Crystal record: Zn2HfO4 (Pbam)

The starting structure is that of Cd2SnO4 (Pbam), with Sn replaced by Hf and Cd replaced by Zn.

r2SCAN: meta-GGA DFT (our DFT code), gave the structure
HSE06: hybrid DFT (our DFT code), at the r2SCAN geometry
PBEsol: plane-wave DFT (our DFT code), relaxed for itself

Computing times, on virtual CPUs of a shared AMD EPYC server
Method | k-points | One run
r2SCAN (our DFT code) | 5×3×7 | 38 s on 1 CPU
PBEsol (our DFT code) | 5×3×7 | 26 s on 1 CPU
LAK (VASP) | 5×3×7 | not given
MS1 (VASP) | 5×3×7 | not given
HSE06 (our DFT code) | 3×2×4 | 67 s on 1 CPU
DSH (VASP) | 3×2×4 | not given
HSE06+BSE (VASP) | 5×3×9 | not given
One run is the wall time to compute the 14-atom cell from scratch, at fixed geometry with those k-points, plus any analysis of its bands, orbitals and charges, which differs between methods. One run of DSH (VASP) leaves out the run for its permittivity. The time of a method with +BSE in its name includes its semilocal bands and screening, but not the run whose gap it borrows.

For the thermal conductivity, force constants were fitted to randomly displaced supercells, with k-meshes of their own, for the phonons' Boltzmann equation with three-phonon, four-phonon and isotope scattering. The crystal is perfect, ordered and at its 0 K volume, and conduction and scattering by electrons are left out. With r2SCAN or PBEsol, half of about 90 measured crystals came within a fifth and nine in ten within a factor of 2, not counting the softest and most anharmonic, for which no value is given. Heat that tunnels between modes is added, by Wigner's formula. A learned potential lacks long-range dipole forces, and is typically 10 to 25% from DFT.

{"space_group": "Pbam (No. 55)", "abc_angstrom": [5.217, 9.653, 3.254], "angles": [90, 90, 90], "sites": [["O", "4g", 0.1839, 0.3762, 0], ["O", "4h", 0.145, 0.1189, 0.5], ["Zn", "4h", 0.0105, 0.3237, 0.5], ["Hf", "2a", 0, 0, 0]]}

At 0 K, r2SCAN finds no imaginary vibration at the zone centre.

Property | r2SCAN | HSE06 | PBEsol
Band gap (eV) | 3.23 | 4.39 | 2.57
Formation energy (eV/atom) | −2.472 | n/a | −2.269
Volume per atom (Å³) | 11.71 | n/a | 11.64
Mean lattice thermal conductivity at 300 K (W/(m K)) | 8.79 | n/a | 7.94

In r2SCAN the gap is nearly direct; the valence edge is mainly O p; the conduction edge is mainly Zn s and O s. The hybrid DSH in the program VASP disagrees on the band gap, giving 5.54 eV. Excitons were added by the Bethe-Salpeter equation (HSE06+BSE, in VASP), on r2SCAN bands moved rigidly to the gap of HSE06. The equation's k-mesh and limited bands can put its refractive index 5% off, or 10% near the absorption edge. HSE06's gap is often 1 to 3 eV too narrow in a wide-gap crystal, and about 1 eV in a thin film, which puts the excitons too low by as much, and an index up to 15% too high. In HSE06+BSE, the mean refractive index at 589 nm is 2.08.